Computed properties of SrInAlO4 (R3m)

This crystal was built from CaInAlO4 (R3m; itself made from InGaZnO4 by substitution) by replacing Ca by Sr.

We optimised the atoms and lattice with plane-wave PBEsol in VASP, keeping the symmetry. We then ran mBJ (VASP) on the result. For comparison we relaxed it with the machine-learned potential MACE-MPA-0.

Computing times, on virtual CPUs of a shared server
Method | k-points | One run
PBEsol (VASP) | 9×9×9 | 2.6 min on 1 CPU
mBJ (VASP) | 9×9×9 | 5.5 min on 1 CPU
MACE-MPA-0 | n/a | under 1 s on 1 CPU
One run is the wall time to compute the 7-atom cell from scratch, at fixed geometry with those k-points, plus any analysis of its bands, orbitals and charges, which differs between methods.

A machine-learned potential finds that this structure, once disturbed, distorts and gains at least 69 meV per atom. In PBEsol, the valence edge lies off the points of symmetry and was only roughly located, which at times puts the hole mass 10% or more off.

The crystal is trigonal, R3m (No. 160, hexagonal axes), with a = 3.424 Å, c = 27.574 Å. Its sites are O 3a (0, 0, 0.6930), 3a (0, 0, 0.2850), 3a (0, 0, 0.8854), 3a (0, 0, 0.1520); Al 3a (0, 0, 0.2179); Sr 3a (0, 0, 0.7800); In 3a (0, 0, 0.9867). Sr has 4 O at 2.25 to 2.40 Å; Al has 5 O at 1.82 to 1.98 Å; In has 6 O at 2.20 to 2.26 Å.

Band gap (eV): PBEsol gives 1.71, mBJ gives 3.78
Formation energy (eV/atom): PBEsol gives −2.345, MACE-MPA-0 gives −2.397
Volume per atom (Å³): PBEsol gives 13.34, MACE-MPA-0 gives 13.86
Harmonic-mean electron mass (m_e): PBEsol gives 0.299
Harmonic-mean hole mass (m_e): PBEsol gives 6.29

In PBEsol the gap is indirect; the valence edge is mainly O p; the conduction edge is mainly In s and O s.

At 0 K, MACE-MPA-0 finds it unstable against strain.